Relaxed structures: Zr4GaC2P

In Zr4GaC2P, every Ga atom was replaced by Al or Si. Each began in the structure of Zr4GaC2P, and the atoms and the lattice relaxed within its symmetry.

Zr4GaC2P (P-6m2), relaxed in LDA (GPAW):
{"group": "P-6m2", "cell": {"a": 3.331, "c": 12.973}, "sites": [["C", "2h", "1/3", "2/3", 0.2628], ["Ga", "1e", "2/3", "1/3", 0], ["P", "1b", 0, 0, 0.5], ["Zr", "2g", 0, 0, 0.1686], ["Zr", "2i", "2/3", "1/3", 0.3619]]}

Zr4GaC2P (P-6m2), relaxed in MS-PBEl (VASP):
{"group": "P-6m2", "cell": {"a": 3.399, "c": 13.124}, "sites": [["C", "2h", "1/3", "2/3", 0.2636], ["Ga", "1e", "2/3", "1/3", 0], ["P", "1b", 0, 0, 0.5], ["Zr", "2g", 0, 0, 0.1692], ["Zr", "2i", "2/3", "1/3", 0.3631]]}

Zr4GaC2P (P-6m2), relaxed in HSE06 (our DFT code):
{"group": "P-6m2", "cell": {"a": 3.388, "c": 13.096}, "sites": [["C", "2h", "1/3", "2/3", 0.2646], ["Ga", "1e", "2/3", "1/3", 0], ["P", "1b", 0, 0, 0.5], ["Zr", "2g", 0, 0, 0.171], ["Zr", "2i", "2/3", "1/3", 0.3644]]}

Zr4AlC2P (P-6m2), relaxed in LDA (GPAW):
{"group": "P-6m2", "cell": {"a": 3.324, "c": 13.222}, "sites": [["Al", "1e", "2/3", "1/3", 0], ["C", "2h", "1/3", "2/3", 0.2669], ["P", "1b", 0, 0, 0.5], ["Zr", "2g", 0, 0, 0.1743], ["Zr", "2i", "2/3", "1/3", 0.3639]]}

Zr4AlC2P (P-6m2), relaxed in r2SCAN (our DFT code):
{"group": "P-6m2", "cell": {"a": 3.396, "c": 13.326}, "sites": [["Al", "1e", "2/3", "1/3", 0], ["C", "2h", "1/3", "2/3", 0.2677], ["P", "1b", 0, 0, 0.5], ["Zr", "2g", 0, 0, 0.1743], ["Zr", "2i", "2/3", "1/3", 0.3654]]}

Zr4AlC2P (P-6m2), relaxed in HSE06 (our DFT code):
{"group": "P-6m2", "cell": {"a": 3.382, "c": 13.283}, "sites": [["Al", "1e", "2/3", "1/3", 0], ["C", "2h", "1/3", "2/3", 0.2677], ["P", "1b", 0, 0, 0.5], ["Zr", "2g", 0, 0, 0.175], ["Zr", "2i", "2/3", "1/3", 0.3658]]}

Zr4SiC2P (P-6m2), relaxed in LDA (GPAW):
{"group": "P-6m2", "cell": {"a": 3.329, "c": 12.703}, "sites": [["C", "2h", "1/3", "2/3", 0.2591], ["P", "1b", 0, 0, 0.5], ["Si", "1e", "2/3", "1/3", 0], ["Zr", "2g", 0, 0, 0.161], ["Zr", "2i", "2/3", "1/3", 0.3599]]}

Zr4SiC2P (P-6m2), relaxed in MS-PBEl (VASP):
{"group": "P-6m2", "cell": {"a": 3.396, "c": 12.845}, "sites": [["C", "2h", "1/3", "2/3", 0.2595], ["P", "1b", 0, 0, 0.5], ["Si", "1e", "2/3", "1/3", 0], ["Zr", "2g", 0, 0, 0.1612], ["Zr", "2i", "2/3", "1/3", 0.3607]]}

Zr4SiC2P (P-6m2), relaxed in HSE06 (our DFT code):
{"group": "P-6m2", "cell": {"a": 3.38, "c": 12.792}, "sites": [["C", "2h", "1/3", "2/3", 0.2598], ["P", "1b", 0, 0, 0.5], ["Si", "1e", "2/3", "1/3", 0], ["Zr", "2g", 0, 0, 0.162], ["Zr", "2i", "2/3", "1/3", 0.361]]}
